Relaxed structures: Zr20AlSn11

A second Al atom was put on Sn sites at different distances from the first, in Al-doped Zr5Sn3. All runs used one cell of 32 atoms, in which the atoms and the lattice relaxed.

Zr20AlSn11 (Amm2), relaxed in r2SCAN:
{"group": "Amm2", "cell": {"a": 11.595, "b": 14.702, "c": 8.502}, "sites": [["Al", "2a", 0, 0, 0.6061], ["Sn", "2b", 0.5, 0, 0.6102], ["Sn", "4c", 0.2482, 0, 0.3929], ["Sn", "4d", 0, 0.195, 0.1929], ["Sn", "4e", 0.5, 0.1958, 0.1965], ["Sn", "8f", 0.2495, 0.1961, 0.8047], ["Zr", "2a", 0, 0, 0.2547], ["Zr", "2b", 0.5, 0, 0.2505], ["Zr", "4c", 0.2446, 0, 0.7511], ["Zr", "4d", 0, 0.1199, 0.8699], ["Zr", "4e", 0.5, 0.124, 0.8768], ["Zr", "8f", 0.1238, 0.1647, 0.5007], ["Zr", "8f", 0.2509, 0.1233, 0.1237], ["Zr", "8f", 0.3749, 0.1666, 0.5005]]}

Zr20AlSn11 (Amm2), relaxed in PBEsol:
{"group": "Amm2", "cell": {"a": 11.459, "b": 14.568, "c": 8.422}, "sites": [["Al", "2b", 0.5, 0, 0.6055], ["Sn", "2a", 0, 0, 0.6093], ["Sn", "4c", 0.2517, 0, 0.3935], ["Sn", "4d", 0, 0.1961, 0.1968], ["Sn", "4e", 0.5, 0.1954, 0.1934], ["Sn", "8f", 0.2506, 0.1965, 0.8044], ["Zr", "2a", 0, 0, 0.2494], ["Zr", "2b", 0.5, 0, 0.2527], ["Zr", "4c", 0.2547, 0, 0.7524], ["Zr", "4d", 0, 0.1235, 0.8773], ["Zr", "4e", 0.5, 0.1197, 0.8707], ["Zr", "8f", 0.1252, 0.1667, 0.5004], ["Zr", "8f", 0.2491, 0.1228, 0.1232], ["Zr", "8f", 0.3763, 0.1648, 0.5007]]}

Zr10AlSn5 (C2/m), close pair, relaxed in r2SCAN:
{"group": "C2/m", "cell": {"a": 8.486, "b": 14.645, "c": 11.587, "beta": 90.16}, "sites": [["Al", "4i", 0.1066, 0.5, 0.6285], ["Sn", "4i", 0.1081, 0.5, 0.129], ["Sn", "8j", 0.1922, 0.1957, 0.623], ["Sn", "8j", 0.1962, 0.1963, 0.1245], ["Zr", "4g", 0, 0.3341, 0], ["Zr", "4h", 0, 0.3412, 0.5], ["Zr", "4i", 0.244, 0.5, 0.383], ["Zr", "4i", 0.2498, 0, 0.128], ["Zr", "8j", 0, 0.3341, 0.7489], ["Zr", "8j", 0.1223, 0.1229, 0.8754], ["Zr", "8j", 0.1291, 0.1188, 0.373]]}

Zr10AlSn5 (C2/m), close pair, relaxed in PBEsol:
{"group": "C2/m", "cell": {"a": 8.408, "b": 14.515, "c": 11.448, "beta": 90.18}, "sites": [["Al", "4i", 0.1064, 0.5, 0.129], ["Sn", "4i", 0.1073, 0.5, 0.6291], ["Sn", "8j", 0.1928, 0.1961, 0.1227], ["Sn", "8j", 0.1966, 0.1966, 0.6245], ["Zr", "4g", 0, 0.3413, 0], ["Zr", "4h", 0, 0.3341, 0.5], ["Zr", "4i", 0.2461, 0.5, 0.8825], ["Zr", "4i", 0.2485, 0, 0.6271], ["Zr", "8j", 0, 0.3338, 0.7513], ["Zr", "8j", 0.1219, 0.1225, 0.3751], ["Zr", "8j", 0.1281, 0.1185, 0.8729]]}

Zr10AlSn5 (C2), middle pair, relaxed in r2SCAN:
{"group": "C2", "cell": {"a": 8.465, "b": 14.691, "c": 11.58, "beta": 90.06}, "sites": [["Al", "4c", 0.1974, 0.8031, 0.1242], ["Sn", "4c", 0.1076, 0.5008, 0.6258], ["Sn", "4c", 0.1102, 0.4993, 0.1246], ["Sn", "4c", 0.196, 0.805, 0.6253], ["Sn", "4c", 0.1963, 0.1969, 0.6265], ["Sn", "4c", 0.1968, 0.1947, 0.1232], ["Zr", "2a", 0, 0.3319, 0], ["Zr", "2a", 0, 0.6692, 0], ["Zr", "2b", 0, 0.334, 0.5], ["Zr", "2b", 0, 0.667, 0.5], ["Zr", "4c", 0.003, 0.6684, 0.2487], ["Zr", "4c", 0.0035, 0.3327, 0.7515], ["Zr", "4c", 0.1152, 0.8751, 0.8793], ["Zr", "4c", 0.124, 0.1244, 0.376], ["Zr", "4c", 0.1243, 0.8764, 0.3697], ["Zr", "4c", 0.1262, 0.1264, 0.8739], ["Zr", "4c", 0.2425, 0.9951, 0.1254], ["Zr", "4c", 0.2453, 0.0006, 0.6239]]}

Zr10AlSn5 (C2), middle pair, relaxed in PBEsol:
{"group": "C2", "cell": {"a": 8.39, "b": 14.556, "c": 11.442, "beta": 90.04}, "sites": [["Al", "4c", 0.1977, 0.8029, 0.6242], ["Sn", "4c", 0.1068, 0.5007, 0.1259], ["Sn", "4c", 0.1093, 0.4994, 0.6245], ["Sn", "4c", 0.1965, 0.8045, 0.1255], ["Sn", "4c", 0.1966, 0.1972, 0.1265], ["Sn", "4c", 0.1971, 0.1951, 0.6233], ["Zr", "2a", 0, 0.3339, 0], ["Zr", "2a", 0, 0.667, 0], ["Zr", "2b", 0, 0.332, 0.5], ["Zr", "2b", 0, 0.6692, 0.5], ["Zr", "4c", 0.0029, 0.6683, 0.7484], ["Zr", "4c", 0.0034, 0.3328, 0.2517], ["Zr", "4c", 0.1152, 0.8757, 0.3789], ["Zr", "4c", 0.1235, 0.1239, 0.8759], ["Zr", "4c", 0.1237, 0.877, 0.8704], ["Zr", "4c", 0.1251, 0.1253, 0.374], ["Zr", "4c", 0.2418, 0.9954, 0.6255], ["Zr", "4c", 0.2445, 0.0006, 0.124]]}

Zr10AlSn5 (Amm2), far pair, relaxed in r2SCAN:
{"group": "Amm2", "cell": {"a": 5.789, "b": 14.655, "c": 8.485}, "sites": [["Al", "2b", 0.5, 0, 0.607], ["Sn", "2a", 0, 0, 0.3944], ["Sn", "4d", 0, 0.1966, 0.8052], ["Sn", "4e", 0.5, 0.1951, 0.1936], ["Zr", "2a", 0, 0, 0.7523], ["Zr", "2b", 0.5, 0, 0.2563], ["Zr", "4d", 0, 0.1223, 0.1229], ["Zr", "4e", 0.5, 0.1195, 0.871], ["Zr", "8f", 0.2523, 0.1646, 0.5012]]}

Zr10AlSn5 (Amm2), far pair, relaxed in PBEsol:
{"group": "Amm2", "cell": {"a": 5.721, "b": 14.528, "c": 8.406}, "sites": [["Al", "2a", 0, 0, 0.6064], ["Sn", "2b", 0.5, 0, 0.395], ["Sn", "4d", 0, 0.1955, 0.1941], ["Sn", "4e", 0.5, 0.197, 0.8047], ["Zr", "2a", 0, 0, 0.2543], ["Zr", "2b", 0.5, 0, 0.7537], ["Zr", "4d", 0, 0.1194, 0.8717], ["Zr", "4e", 0.5, 0.1218, 0.1225], ["Zr", "8f", 0.2477, 0.1647, 0.5011]]}
